Relaxed structures: GeSi4

In GeSi4, every Ge atom was replaced by C or Sn. Each began in the structure of GeSi4, and the atoms and the lattice relaxed within its symmetry.

GeSi4 (R-3m), relaxed in r2SCAN (our DFT code):
{"group": "R-3m", "cell": {"a": 3.878, "c": 47.481}, "sites": [["Ge", "6c", 0, 0, 0.2746], ["Si", "6c", 0, 0, 0.076], ["Si", "6c", 0, 0, 0.1255], ["Si", "6c", 0, 0, 0.3253], ["Si", "6c", 0, 0, 0.4752]]}

GeSi4 (R-3m), relaxed in AM05 (VASP):
{"group": "R-3m", "cell": {"a": 3.879, "c": 47.501}, "sites": [["Ge", "6c", 0, 0, 0.2746], ["Si", "6c", 0, 0, 0.0762], ["Si", "6c", 0, 0, 0.1257], ["Si", "6c", 0, 0, 0.3253], ["Si", "6c", 0, 0, 0.4752]]}

CSi4 (R-3m), relaxed in r2SCAN (our DFT code):
{"group": "R-3m", "cell": {"a": 3.527, "c": 44.491}, "sites": [["C", "6c", 0, 0, 0.2793], ["Si", "6c", 0, 0, 0.0665], ["Si", "6c", 0, 0, 0.1191], ["Si", "6c", 0, 0, 0.3223], ["Si", "6c", 0, 0, 0.4737]]}

CSi4 (R-3m), relaxed in PBEsol (our DFT code):
{"group": "R-3m", "cell": {"a": 3.48, "c": 44.842}, "sites": [["C", "6c", 0, 0, 0.2794], ["Si", "6c", 0, 0, 0.0659], ["Si", "6c", 0, 0, 0.1182], ["Si", "6c", 0, 0, 0.3218], ["Si", "6c", 0, 0, 0.4741]]}

SnSi4 (R-3m), relaxed in r2SCAN (our DFT code):
{"group": "R-3m", "cell": {"a": 4.004, "c": 49.313}, "sites": [["Si", "6c", 0, 0, 0.0803], ["Si", "6c", 0, 0, 0.1278], ["Si", "6c", 0, 0, 0.326], ["Si", "6c", 0, 0, 0.4761], ["Sn", "6c", 0, 0, 0.2732]]}

SnSi4 (R-3m), relaxed in PBEsol (our DFT code):
{"group": "R-3m", "cell": {"a": 3.992, "c": 49.188}, "sites": [["Si", "6c", 0, 0, 0.0804], ["Si", "6c", 0, 0, 0.128], ["Si", "6c", 0, 0, 0.326], ["Si", "6c", 0, 0, 0.476], ["Sn", "6c", 0, 0, 0.2733]]}

SnSi4 (R-3m), relaxed in AM05 (VASP):
{"group": "R-3m", "cell": {"a": 4.0, "c": 49.304}, "sites": [["Si", "6c", 0, 0, 0.0805], ["Si", "6c", 0, 0, 0.128], ["Si", "6c", 0, 0, 0.3261], ["Si", "6c", 0, 0, 0.4761], ["Sn", "6c", 0, 0, 0.2733]]}

SnSi4 (R-3m), held on the lattice of GeSi4, relaxed in r2SCAN (our DFT code):
{"group": "R-3m", "cell": {"a": 3.878, "c": 47.473}, "sites": [["Si", "6c", 0, 0, 0.0805], ["Si", "6c", 0, 0, 0.1283], ["Si", "6c", 0, 0, 0.3263], ["Si", "6c", 0, 0, 0.4759], ["Sn", "6c", 0, 0, 0.2736]]}

SnSi4 (R-3m), held on the lattice of GeSi4, relaxed in PBEsol (our DFT code):
{"group": "R-3m", "cell": {"a": 3.872, "c": 47.394}, "sites": [["Si", "6c", 0, 0, 0.0808], ["Si", "6c", 0, 0, 0.1286], ["Si", "6c", 0, 0, 0.3263], ["Si", "6c", 0, 0, 0.4759], ["Sn", "6c", 0, 0, 0.2736]]}
